Relaxed structures: SrAgZnGa

In SrAgZnGa, every Ag atom was replaced by Ni or Au. Each began in the structure of SrAgZnGa, and the atoms and the lattice relaxed within its symmetry.

SrAgZnGa (R3m), relaxed in BEEF-vdW (VASP):
{"group": "R3m", "cell": {"a": 4.594, "c": 16.427}, "sites": [["Ag", "3a", 0, 0, 0.7916], ["Ga", "3a", 0, 0, 0.2002], ["Sr", "3a", 0, 0, 0.9937], ["Zn", "3a", 0, 0, 0.4955]]}

SrAgZnGa (R3m), relaxed in HSE06 (our DFT code):
{"group": "R3m", "cell": {"a": 4.528, "c": 16.562}, "sites": [["Ag", "3a", 0, 0, 0.2032], ["Ga", "3a", 0, 0, 0.8055], ["Sr", "3a", 0, 0, 0.0071], ["Zn", "3a", 0, 0, 0.5031]]}

SrAgZnGa (R3m), relaxed in WC (SIESTA):
{"group": "R3m", "cell": {"a": 4.446, "c": 16.125}, "sites": [["Ag", "3a", 0, 0, 0.7939], ["Ga", "3a", 0, 0, 0.1989], ["Sr", "3a", 0, 0, 0.9948], ["Zn", "3a", 0, 0, 0.4934]]}

SrNiZnGa (R3m), relaxed in PBEsol (our DFT code):
{"group": "R3m", "cell": {"a": 4.201, "c": 16.211}, "sites": [["Ga", "3a", 0, 0, 0.1905], ["Ni", "3a", 0, 0, 0.8144], ["Sr", "3a", 0, 0, 0.9986], ["Zn", "3a", 0, 0, 0.4775]]}

SrNiZnGa (R3m), relaxed in BEEF-vdW (VASP):
{"group": "R3m", "cell": {"a": 4.302, "c": 16.481}, "sites": [["Ga", "3a", 0, 0, 0.8056], ["Ni", "3a", 0, 0, 0.188], ["Sr", "3a", 0, 0, 0.0002], ["Zn", "3a", 0, 0, 0.5252]]}

SrNiZnGa (R3m), relaxed in HSE06 (our DFT code):
{"group": "R3m", "cell": {"a": 4.263, "c": 16.495}, "sites": [["Ga", "3a", 0, 0, 0.1895], ["Ni", "3a", 0, 0, 0.8148], ["Sr", "3a", 0, 0, 0.9976], ["Zn", "3a", 0, 0, 0.479]]}

SrAuZnGa (R3m), relaxed in PBEsol (our DFT code):
{"group": "R3m", "cell": {"a": 4.428, "c": 16.269}, "sites": [["Au", "3a", 0, 0, 0.1991], ["Ga", "3a", 0, 0, 0.7993], ["Sr", "3a", 0, 0, 0.0006], ["Zn", "3a", 0, 0, 0.52]]}

SrAuZnGa (R3m), relaxed in BEEF-vdW (VASP):
{"group": "R3m", "cell": {"a": 4.575, "c": 16.379}, "sites": [["Au", "3a", 0, 0, 0.7948], ["Ga", "3a", 0, 0, 0.2038], ["Sr", "3a", 0, 0, 0.9986], ["Zn", "3a", 0, 0, 0.4838]]}

SrAuZnGa (R3m), relaxed in HSE06 (our DFT code):
{"group": "R3m", "cell": {"a": 4.511, "c": 16.458}, "sites": [["Au", "3a", 0, 0, 0.8034], ["Ga", "3a", 0, 0, 0.1978], ["Sr", "3a", 0, 0, 0.9986], ["Zn", "3a", 0, 0, 0.4812]]}

SrAuZnGa (R3m), relaxed in WC (SIESTA):
{"group": "R3m", "cell": {"a": 4.456, "c": 16.034}, "sites": [["Au", "3a", 0, 0, 0.2027], ["Ga", "3a", 0, 0, 0.7976], ["Sr", "3a", 0, 0, 0.0017], ["Zn", "3a", 0, 0, 0.517]]}

SrNiZnGa (R3m), held on the lattice of SrAgZnGa, relaxed in r2SCAN (our DFT code):
{"group": "R3m", "cell": {"a": 4.453, "c": 16.595}, "sites": [["Ga", "3a", 0, 0, 0.8138], ["Ni", "3a", 0, 0, 0.1833], ["Sr", "3a", 0, 0, 0.0043], ["Zn", "3a", 0, 0, 0.5176]]}

SrNiZnGa (R3m), held on the lattice of SrAgZnGa, relaxed in PBEsol (our DFT code):
{"group": "R3m", "cell": {"a": 4.42, "c": 16.382}, "sites": [["Ga", "3a", 0, 0, 0.1863], ["Ni", "3a", 0, 0, 0.8168], ["Sr", "3a", 0, 0, 0.9958], ["Zn", "3a", 0, 0, 0.4821]]}

SrNiZnGa (R3m), held on the lattice of SrAgZnGa, relaxed in BEEF-vdW (VASP):
{"group": "R3m", "cell": {"a": 4.597, "c": 16.419}, "sites": [["Ga", "3a", 0, 0, 0.1924], ["Ni", "3a", 0, 0, 0.8131], ["Sr", "3a", 0, 0, 0.9973], ["Zn", "3a", 0, 0, 0.4782]]}

SrNiZnGa (R3m), held on the lattice of SrAgZnGa, relaxed in HSE06 (our DFT code):
{"group": "R3m", "cell": {"a": 4.529, "c": 16.557}, "sites": [["Ga", "3a", 0, 0, 0.1861], ["Ni", "3a", 0, 0, 0.817], ["Sr", "3a", 0, 0, 0.9938], ["Zn", "3a", 0, 0, 0.4841]]}
